Computed properties of In6AlAs6Sb (R3m)

The starting structure is that of InAs (F-43m), with 1/7 of the In replaced by Al and 1/7 of the As replaced by Sb in one ordered arrangement.

Method
r2SCAN: meta-GGA DFT (our DFT code), gave the structure
PBEsol: plane-wave DFT (our DFT code), relaxed for itself
SevenNet-l3i5: machine-learned potential, relaxed for itself

Computing times, on virtual CPUs of a shared AMD EPYC server
Method | k-points | One run
r2SCAN (our DFT code) | 7×7×1 | 1.9 min on 2 CPUs
r2SCAN (VASP) | 7×7×1 | not given
PBEsol (our DFT code) | 7×7×1 | 1.7 min on 1 CPU
MS2 (VASP) | 7×7×1 | not given
r2SCAN0 (our DFT code) | 3×3×1 | 2.6 min on 2 CPUs
HSE06 (our DFT code) | 3×3×1 | 1.7 min on 2 CPUs
SevenNet-l3i5 | n/a | under 1 s on 1 CPU
One run is the wall time to compute the 14-atom cell from scratch, at fixed geometry with those k-points, plus any analysis of its bands, orbitals and charges, which differs between methods. Semilocal runs correct the energies, forces and stresses of r2SCAN0 (our DFT code) and HSE06 (our DFT code) for a coarse k-mesh, and a single run's time leaves them out.

The hardness isn't simulated, but is estimated as 0.151 times the shear modulus, by Teter's empirical rule. In tests on known covalent crystals, that was typically within 20% of the measured hardness, and at times 50% off. It leaves out the hardening of real samples by alloying, dopants and other defects.

Structure
The crystal is trigonal (R3m). Its primitive cell in extended XYZ format, in Å:
14
Lattice="-2.1594 -3.7402 0 -4.3189 0 0 2.1594 -1.2467 -24.791" pbc="T T T"
Al -2.159 -3.74 -7.778
As -2.159 -3.74 -0.015
As -2.159 -1.247 -3.542
As -4.319 -2.493 -7.094
As -2.159 -1.247 -14.222
As 0 -2.493 -17.749
As -2.159 -3.74 -21.278
In -2.159 -1.247 -0.896
In -4.319 -2.493 -4.427
In -2.159 -1.247 -11.598
In 0 -2.493 -15.107
In -2.159 -3.74 -18.635
In -2.159 -1.247 -22.161
Sb -2.159 -3.74 -10.442

Stability
At 0 K, PBEsol finds no imaginary vibration at the zone centre.

Properties
Method | Formation energy (eV/atom) | Bulk modulus (GPa) | Vickers hardness estimate (GPa) | Shear modulus (GPa)
r2SCAN | −0.365 | n/a | n/a | n/a
PBEsol | −0.177 | 55 | 3.9 | 26
SevenNet-l3i5 | −0.222 | 49 | 3.1 | 21

The hybrid HSE06 in the program VASP has no result, as it failed a test of convergence. The tight-binding model GFN1-xTB has no result, as it failed a test of convergence.